SrZn2PbTe4 (P2/m)

This crystal was built from SrCa2PbTe4 (P2/m) by replacing Ca by Zn.

How was it computed?
We optimised the atoms and lattice with plane-wave PBEsol in VASP, keeping the symmetry. We then ran TASK (GPAW) on the result. For comparison we relaxed it with the hybrid HSE06 (VASP) and the machine-learned potential SevenNet-l3i5.

Computing times, on virtual CPUs of a shared Intel Xeon server
Method | k-points | One run
PBEsol (VASP) | 3×6×3 | not given
TASK (GPAW) | 3×6×3 | 5.7 min on 2 CPUs
HSE12s (VASP) | 2×3×2 | not given
HSE06 (VASP) | 2×4×2 | not given
SevenNet-l3i5 | n/a | under 1 s on 1 CPU
One run is the wall time to compute the 8-atom cell from scratch, at fixed geometry with those k-points, plus any analysis of its bands, orbitals and charges, which differs between methods. Semilocal runs correct the energies, forces and stresses of HSE06 (VASP) for a coarse k-mesh, and a single run's time leaves them out.

A machine-learned potential finds that this structure, once disturbed, distorts and gains at least 86 meV per atom. Spin-orbit coupling is left out of the properties listed below, though the crystal holds Pb and Te. TASK is a meta-GGA for band gaps, whose exchange depends strongly on the kinetic energy density, with LDA correlation. The HSE06 k-mesh is coarse, which can put its gap about 0.1 eV off.

Where are the atoms?
The crystal is monoclinic (P2/m). Its primitive cell in POSCAR format:
SrZn2PbTe4
1.0
7.3093 0 0.049
0 4.3241 0
-2.4068 0 7.1883
Zn Sr Te Pb
2 1 4 1
Direct
0 0.5 0.5
0.5 0 0.5
0 0 0
0.2463 0 0.7078
0.7537 0 0.2922
0.2622 0.5 0.291
0.7378 0.5 0.709
0.5 0.5 0

Sr has 6 Te at 3.25 to 3.26 Å; Zn has 6 Te at 2.78 to 2.94 Å.

What does the calculation predict?
Property | Method and value
Band gap (eV) | PBEsol gives 0.00, HSE06 gives 0.13, TASK gives 0.24
Formation energy (eV/atom) | PBEsol gives −0.530, HSE06 gives −0.673, SevenNet-l3i5 gives −0.577
Volume per atom (Å³) | PBEsol gives 28.46, HSE06 gives 29.62, SevenNet-l3i5 gives 30.95
Bulk modulus (GPa) | PBEsol gives 48
Shear modulus (GPa) | PBEsol gives 15
Debye temperature from elasticity (K) | PBEsol gives 165

It has no band gap in PBEsol.

What is known of its stability?
At 0 K, SevenNet-l3i5 finds it unstable against strain.